Cu2In2Sb (P-3m1)

This crystal was derived from Au2In2Sb (P-3m1; itself made from Au3In2 by substitution) by replacing Au by Cu.

We optimised the atoms and lattice with plane-wave r2SCAN, keeping the symmetry. For comparison we relaxed it with the hybrid HSE06, PBEsol and the machine-learned potential MACE-MPA-0.

Computing times, on virtual CPUs of a shared Intel Xeon server
Method | k-points | One run
r2SCAN | 9×9×5 | 2.1 min on 1 CPU
PBEsol | 9×9×5 | 82 s on 1 CPU
r2SCAN+rVV10 | 9×9×5 | 67 s on 1 CPU
HSE06 | 7×7×4 | 2.1 min on 2 CPUs
MACE-MPA-0 | n/a | under 1 s on 1 CPU
One run is the wall time to compute the 5-atom cell from scratch, at fixed geometry with those k-points, plus any analysis of its bands, orbitals and charges, which differs between methods.

HSE06 tends to make a metal's bands too wide and its moments too large, so a GGA is often nearer to measurement. The density of states is a broadened average over interpolated bands, and can be 20% or more from the value at the Fermi level itself.

The crystal is trigonal (P-3m1). Its primitive cell in extended XYZ format, in Å:
5
Lattice="2.1411 3.7086 0 2.1411 -3.7086 0 0 0 -6.5313" pbc="T T T"
In 2.141 1.236 -2.347
In 2.141 -1.236 -4.184
Sb 0 0 0
Cu 2.141 1.236 -5.252
Cu 2.141 -1.236 -1.279

Property | r2SCAN | HSE06 | PBEsol | MACE-MPA-0
Formation energy (eV/atom) | 0.102 | 0.058 | 0.112 | 0.089
Volume per atom (Å³) | 20.74 | 21.15 | 20.25 | 21.60
Bulk modulus (GPa) | n/a | n/a | 72 | 54
Density of states at E_F (states/eV per atom) | 0.40 | 0.37 | 0.41 | n/a
Highest phonon at Γ (cm⁻¹) | 148 | 138 | 152 | 127

It has no band gap in r2SCAN. It has none in HSE06 either.

At 0 K, r2SCAN finds no imaginary vibration at the zone centre. In r2SCAN it is unstable against its elements.